Relaxed structures: Ta2Nb2C3

Films of Ta2Nb2C3 with (11-20) faces were cut to different thicknesses. Each has the bulk's composition, and bare surfaces. Indices refer to the conventional cell of the ordered crystal (R3m). The in-plane lattice was held at the bulk's, and all atoms relaxed.

The (11-20) surface of Ta2Nb2C3 (R3m), 4.7 Å film, relaxed in PBEsol:
21
Lattice="10.3303 -0.0001 0 -0.936 5.3041 0 0 0 16.1096" pbc="T T F"
C 7.27 2.292 6.518
C -0.267 2.699 6.543
C 4.133 5.217 6.515
Ta 3.665 1.351 6.649
Ta 5.704 3.7 6.623
Nb 8.867 0.954 6.669
Nb 0.531 4.544 6.711
C 0.03 0.092 8.055
Ta 6.256 1.095 8.055
Nb 0.992 1.955 8.055
C 4.672 2.625 8.055
Nb 8.427 3.414 8.055
Ta 3.096 4.138 8.055
C 6.761 4.812 8.055
Nb 8.867 0.954 9.44
Nb 0.531 4.544 9.399
Ta 3.665 1.351 9.46
Ta 5.704 3.7 9.486
C 7.27 2.292 9.592
C -0.267 2.699 9.567
C 4.133 5.217 9.594

The (11-20) surface of Ta2Nb2C3 (R3m), 6.2 Å film, relaxed in PBEsol:
28
Lattice="10.3303 -0.0001 0 -0.936 5.3041 0 0 0 17.6644" pbc="T T F"
C 7.287 2.279 6.541
C 4.131 5.223 6.514
Nb 8.873 0.962 6.601
C -0.3 2.723 6.553
Nb 0.521 4.543 6.605
Ta 3.566 1.311 6.656
Ta 5.729 3.709 6.684
C 0.14 0.042 8
Ta 6.206 1.081 7.978
Nb 0.977 1.979 8.012
C 4.634 2.607 8.026
C 6.834 4.867 7.982
Nb 8.474 3.413 8.065
Ta 3.109 4.139 8.051
Nb 8.942 0.761 9.599
Ta 3.577 1.487 9.614
C 4.166 5.259 9.638
C 7.302 2.215 9.682
C -0.328 2.694 9.665
Ta 5.738 3.733 9.686
Nb 0.509 4.631 9.652
Ta 6.197 1.057 10.98
Ta 3.098 3.963 11.008
C 0.168 0.071 11.111
Nb 0.989 1.891 11.059
C 4.599 2.571 11.15
Nb 8.405 3.614 11.064
C 6.819 4.931 11.124

The (11-20) surface of Ta2Nb2C3 (R3m), 7.8 Å film, relaxed in PBEsol:
35
Lattice="10.3303 -0.0001 0 -0.936 5.3041 0 0 0 19.2192" pbc="T T F"
C 7.264 2.276 6.504
C -0.284 2.698 6.533
C 4.118 5.236 6.546
Nb 8.87 0.932 6.61
Nb 0.54 4.528 6.626
Ta 3.574 1.358 6.674
Ta 5.724 3.722 6.671
C 0.105 0.041 7.986
Ta 6.235 1.101 8.011
Nb 0.97 1.964 8.041
C 4.635 2.63 8.033
Nb 8.484 3.376 8.02
Ta 3.071 4.164 8.048
C 6.833 4.855 8.003
Nb 8.944 0.712 9.61
Ta 3.636 1.478 9.61
C 7.319 2.222 9.61
C -0.326 2.681 9.61
Ta 5.712 3.752 9.61
Nb 0.483 4.643 9.61
C 4.177 5.272 9.61
C 0.105 0.041 11.233
Ta 6.235 1.101 11.208
Nb 0.97 1.964 11.179
C 4.635 2.63 11.186
Nb 8.484 3.376 11.199
Ta 3.071 4.164 11.171
C 6.833 4.855 11.216
Ta 3.574 1.358 12.545
Ta 5.724 3.722 12.548
Nb 8.87 0.932 12.609
Nb 0.54 4.528 12.593
C 7.264 2.276 12.716
C -0.284 2.698 12.686
C 4.118 5.236 12.673
